Relaxed structures: GaInO3

Biaxial strain was applied to GaInO3 in the (0001) plane. Positive strain is tensile. The atoms and the rest of the lattice relaxed, so that the only stress is the imposed one.

GaInO3 (R3c), relaxed in WC (SIESTA):
{"group": "R3c", "cell": {"a": 5.305, "c": 13.826}, "sites": [["Ga", "6a", 0, 0, 0.355], ["In", "6a", 0, 0, 0.1348], ["O", "18b", 0.0574, 0.3529, 0.9201]]}

GaInO3 (R3c), -1.5% biaxial strain in the (0001) plane, relaxed in PBE (VASP):
{"group": "R3c", "cell": {"a": 5.25, "c": 14.221}, "sites": [["Ga", "6a", 0, 0, 0.1461], ["In", "6a", 0, 0, 0.3616], ["O", "18b", 0.0176, 0.3877, 0.4141]]}

GaInO3 (R3c), -1.5% biaxial strain in the (0001) plane, relaxed in WC (SIESTA):
{"group": "R3c", "cell": {"a": 5.225, "c": 14.013}, "sites": [["Ga", "6a", 0, 0, 0.3539], ["In", "6a", 0, 0, 0.1358], ["O", "18b", 0.058, 0.3524, 0.9201]]}

GaInO3 (R3c), +1.5% biaxial strain in the (0001) plane, relaxed in PBE (VASP):
{"group": "R3c", "cell": {"a": 5.41, "c": 13.88}, "sites": [["Ga", "6a", 0, 0, 0.3562], ["In", "6a", 0, 0, 0.1367], ["O", "18b", 0.0527, 0.3514, 0.919]]}

GaInO3 (R3c), +1.5% biaxial strain in the (0001) plane, relaxed in WC (SIESTA):
{"group": "R3c", "cell": {"a": 5.384, "c": 13.654}, "sites": [["Ga", "6a", 0, 0, 0.3559], ["In", "6a", 0, 0, 0.1339], ["O", "18b", 0.0565, 0.3531, 0.9201]]}

GaInO3 (R3c), +3% biaxial strain in the (0001) plane, relaxed in PBE (VASP):
{"group": "R3c", "cell": {"a": 5.49, "c": 13.726}, "sites": [["Ga", "6a", 0, 0, 0.3573], ["In", "6a", 0, 0, 0.1361], ["O", "18b", 0.0517, 0.3512, 0.9189]]}

GaInO3 (R3c), +3% biaxial strain in the (0001) plane, relaxed in WC (SIESTA):
{"group": "R3c", "cell": {"a": 5.464, "c": 13.478}, "sites": [["Ga", "6a", 0, 0, 0.1433], ["In", "6a", 0, 0, 0.367], ["O", "18b", 0.0198, 0.3886, 0.4132]]}

GaInO3 (R3c), +3% biaxial strain in the (0001) plane, other dimensions held, relaxed in PBE (VASP):
{"group": "R3c", "cell": {"a": 5.49, "c": 14.045}, "sites": [["Ga", "6a", 0, 0, 0.3578], ["In", "6a", 0, 0, 0.1383], ["O", "18b", 0.0504, 0.3509, 0.918]]}

GaInO3 (R3c), +3% biaxial strain in the (0001) plane, other dimensions held, relaxed in WC (SIESTA):
{"group": "R3c", "cell": {"a": 5.464, "c": 13.826}, "sites": [["Ga", "6a", 0, 0, 0.1434], ["In", "6a", 0, 0, 0.3644], ["O", "18b", 0.02, 0.3878, 0.4141]]}
